Relaxed structures: Co4GeSi3

In Co4GeSi3, every Co atom was replaced by Ni or Pt. Each began in the structure of Co4GeSi3, and the atoms and the lattice relaxed within its symmetry.

Pt4GeSi3 (R3), held on the lattice of Co4GeSi3, relaxed in PBEsol:
{"group": "R3", "cell": {"a": 6.254, "c": 7.712}, "sites": [["Ge", "3a", 0, 0, 0.6546], ["Pt", "3a", 0, 0, 0.3193], ["Pt", "9b", 0.1115, 0.7193, 0.5619], ["Si", "9b", 0.046, 0.2806, 0.1135]]}
